Relaxed structures: Al3InN4

In Al3InN4, one In atom in 4 was replaced by Ti, Y or Pb. All runs used one cell of 32 atoms, in which the atoms and the lattice relaxed.

Ti substituting for In in Al3InN4 (Pm-3m), 1 in 4, spin-polarized, relaxed in PBE (VASP):
{"group": "Im-3m", "cell": {"a": 8.509}, "sites": [["Al", "24h", 0, 0.248, 0.248], ["In", "6b", 0, 0, 0.5], ["N", "8c", 0.25, 0.25, 0.25], ["N", "12d", 0, 0.25, 0.5], ["N", "12e", 0, 0, 0.2426], ["Ti", "2a", 0, 0, 0]]}

Y substituting for In in Al3InN4 (Pm-3m), 1 in 4, relaxed in PBE (VASP):
{"group": "Im-3m", "cell": {"a": 8.617}, "sites": [["Al", "24h", 0, 0.2514, 0.2514], ["In", "6b", 0, 0, 0.5], ["N", "8c", 0.25, 0.25, 0.25], ["N", "12d", 0, 0.25, 0.5], ["N", "12e", 0, 0, 0.2541], ["Y", "2a", 0, 0, 0]]}

Pb substituting for In in Al3InN4 (Pm-3m), 1 in 4, relaxed in PBE (VASP):
{"group": "Im-3m", "cell": {"a": 8.654}, "sites": [["Al", "24h", 0, 0.2523, 0.2523], ["In", "6b", 0, 0, 0.5], ["N", "8c", 0.25, 0.25, 0.25], ["N", "12d", 0, 0.25, 0.5], ["N", "12e", 0, 0, 0.256], ["Pb", "2a", 0, 0, 0]]}
